Relaxed structures: TiTaCu

Films of TiTaCu with (100) faces were cut to different thicknesses. Each has the bulk's composition, and bare surfaces. Indices refer to the conventional cell of the ordered crystal (P4/nmm). The in-plane lattice was held at the bulk's, and all atoms relaxed.

TiTaCu (P4/nmm), relaxed in r2SCAN+D3(BJ):
{"group": "P4/nmm", "origin": 2, "cell": {"a": 3.181, "c": 8.996}, "sites": [["Cu", "2c", 0.25, 0.25, 0.0696], ["Ta", "2c", 0.25, 0.25, 0.4081], ["Ti", "2c", 0.25, 0.25, 0.7763]]}

The (100) surface of TiTaCu (P4/nmm), 4.8 Å film, relaxed in r2SCAN:
9
Lattice="3.203 0 0 0 9.0476 0 0 0 16.1829" pbc="T T F"
Ti 1.602 2.12 6.63
Ta 1.602 5.338 6.644
Cu 1.602 8.368 6.673
Cu 0 0.636 8.091
Ta 0 3.698 8.091
Ti 0 6.963 8.091
Ta 1.602 5.338 9.539
Cu 1.602 8.368 9.51
Ti 1.602 2.12 9.553

The (100) surface of TiTaCu (P4/nmm), 4.8 Å film, relaxed in PBEsol:
9
Lattice="3.183 0 0 0 8.9633 0 0 0 16.1829" pbc="T T F"
Ti 1.591 2.104 6.628
Ta 1.591 5.293 6.645
Cu 1.591 8.286 6.675
Cu 0 0.636 8.091
Ta 0 3.657 8.091
Ti 0 6.891 8.091
Ta 1.591 5.293 9.538
Cu 1.591 8.286 9.508
Ti 1.591 2.104 9.555

The (100) surface of TiTaCu (P4/nmm), 4.8 Å film, relaxed in r2SCAN+D3(BJ):
9
Lattice="3.1809 0 0 0 8.9963 0 0 0 16.1829" pbc="T T F"
Ti 1.59 2.108 6.616
Ta 1.59 5.308 6.634
Cu 1.59 8.32 6.657
Cu 0 0.633 8.091
Ta 0 3.671 8.091
Ti 0 6.927 8.091
Ta 1.59 5.308 9.549
Cu 1.59 8.32 9.526
Ti 1.59 2.108 9.566

The (100) surface of TiTaCu (P4/nmm), 6.4 Å film, relaxed in r2SCAN:
12
Lattice="3.203 0 0 0 9.0476 0 0 0 17.7744" pbc="T T F"
Ta 1.602 5.372 6.541
Ti 1.602 2.103 6.641
Cu 1.602 8.383 6.689
Cu 0 0.658 8.056
Ta 0 3.739 8.08
Ti 0 6.987 8.068
Ti 1.602 2.061 9.706
Ta 1.602 5.308 9.695
Cu 1.602 8.39 9.718
Cu 0 0.664 11.085
Ti 0 6.944 11.133
Ta 0 3.675 11.233

The (100) surface of TiTaCu (P4/nmm), 6.4 Å film, relaxed in PBEsol:
12
Lattice="3.183 0 0 0 8.9633 0 0 0 17.7744" pbc="T T F"
Ta 1.591 5.331 6.546
Ti 1.591 2.096 6.641
Cu 1.591 8.309 6.691
Cu 0 0.655 8.07
Ta 0 3.702 8.084
Ti 0 6.919 8.076
Ti 1.591 2.044 9.698
Ta 1.591 5.261 9.69
Cu 1.591 8.308 9.704
Cu 0 0.654 11.084
Ti 0 6.868 11.134
Ta 0 3.633 11.229

The (100) surface of TiTaCu (P4/nmm), 6.4 Å film, relaxed in r2SCAN+D3(BJ):
12
Lattice="3.1809 0 0 0 8.9963 0 0 0 17.7744" pbc="T T F"
Ta 1.59 5.347 6.53
Ti 1.59 2.095 6.629
Cu 1.59 8.336 6.671
Cu 0 0.652 8.055
Ta 0 3.717 8.079
Ti 0 6.952 8.069
Ti 1.59 2.044 9.705
Ta 1.59 5.279 9.696
Cu 1.59 8.344 9.719
Cu 0 0.66 11.103
Ti 0 6.901 11.146
Ta 0 3.65 11.245

The (100) surface of TiTaCu (P4/nmm), 8.0 Å film, relaxed in r2SCAN:
15
Lattice="3.203 0 0 0 9.0476 0 0 0 19.3659" pbc="T T F"
Ti 1.602 2.075 6.608
Ta 1.602 5.382 6.599
Cu 1.602 8.366 6.684
Ta 0 3.693 8.033
Cu 0 0.646 8.057
Ti 0 6.997 8.096
Ti 1.602 2.026 9.683
Ta 1.602 5.329 9.683
Cu 1.602 8.418 9.683
Cu 0 0.646 11.309
Ta 0 3.693 11.333
Ti 0 6.997 11.27
Cu 1.602 8.366 12.682
Ti 1.602 2.075 12.757
Ta 1.602 5.382 12.767

The (100) surface of TiTaCu (P4/nmm), 8.0 Å film, relaxed in PBEsol:
15
Lattice="3.183 0 0 0 8.9633 0 0 0 19.3659" pbc="T T F"
Ti 1.591 2.06 6.622
Ta 1.591 5.333 6.608
Cu 1.591 8.287 6.694
Ta 0 3.661 8.036
Cu 0 0.641 8.082
Ti 0 6.921 8.102
Ti 1.591 2.019 9.683
Ta 1.591 5.275 9.683
Cu 1.591 8.335 9.683
Cu 0 0.641 11.284
Ta 0 3.661 11.33
Ti 0 6.921 11.264
Ti 1.591 2.06 12.744
Cu 1.591 8.287 12.672
Ta 1.591 5.333 12.758

The (100) surface of TiTaCu (P4/nmm), 8.0 Å film, relaxed in r2SCAN+D3(BJ):
15
Lattice="3.1809 0 0 0 8.9963 0 0 0 19.3659" pbc="T T F"
Ti 1.59 2.061 6.601
Ta 1.59 5.357 6.585
Cu 1.59 8.318 6.674
Ta 0 3.669 8.032
Cu 0 0.641 8.063
Ti 0 6.96 8.098
Ti 1.59 2.014 9.683
Ta 1.59 5.293 9.683
Cu 1.59 8.37 9.683
Cu 0 0.641 11.303
Ta 0 3.669 11.334
Ti 0 6.96 11.267
Cu 1.59 8.318 12.691
Ti 1.59 2.061 12.765
Ta 1.59 5.357 12.781

The (100) surface of TiTaCu (P4/nmm), 9.5 Å film, relaxed in r2SCAN:
18
Lattice="3.203 0 0 0 9.0476 0 0 0 20.9573" pbc="T T F"
Ti 1.602 2.099 6.63
Ta 1.602 5.406 6.566
Cu 1.602 8.373 6.698
Ta 0 3.723 8.019
Cu 0 0.658 8.078
Ti 0 6.996 8.097
Ta 1.602 5.343 9.637
Ti 1.602 2.039 9.681
Cu 1.602 8.41 9.706
Cu 0 0.637 11.251
Ta 0 3.704 11.32
Ti 0 7.008 11.276
Ti 1.602 2.052 12.861
Ta 1.602 5.324 12.938
Cu 1.602 8.39 12.879
Cu 0 0.674 14.259
Ti 0 6.948 14.327
Ta 0 3.642 14.391

The (100) surface of TiTaCu (P4/nmm), 9.5 Å film, relaxed in PBEsol:
18
Lattice="3.183 0 0 0 8.9633 0 0 0 20.9573" pbc="T T F"
Ti 1.591 2.094 6.643
Ta 1.591 5.359 6.581
Cu 1.591 8.294 6.704
Ta 0 3.69 8.037
Cu 0 0.653 8.095
Ti 0 6.923 8.109
Ta 1.591 5.292 9.643
Ti 1.591 2.028 9.679
Cu 1.591 8.332 9.707
Cu 0 0.632 11.25
Ta 0 3.671 11.314
Ti 0 6.936 11.279
Ti 1.591 2.04 12.848
Ta 1.591 5.273 12.921
Cu 1.591 8.311 12.863
Cu 0 0.67 14.253
Ti 0 6.87 14.315
Ta 0 3.604 14.377

The (100) surface of TiTaCu (P4/nmm), 9.5 Å film, relaxed in r2SCAN+D3(BJ):
18
Lattice="3.1809 0 0 0 8.9963 0 0 0 20.9573" pbc="T T F"
Ti 1.59 2.083 6.623
Ta 1.59 5.384 6.556
Cu 1.59 8.327 6.69
Ta 0 3.699 8.021
Cu 0 0.652 8.089
Ti 0 6.962 8.101
Ta 1.59 5.313 9.64
Ti 1.59 2.028 9.682
Cu 1.59 8.363 9.71
Cu 0 0.633 11.247
Ta 0 3.684 11.318
Ti 0 6.968 11.275
Ti 1.59 2.034 12.856
Ta 1.59 5.297 12.937
Cu 1.59 8.344 12.869
Cu 0 0.669 14.267
Ti 0 6.914 14.334
Ta 0 3.613 14.401
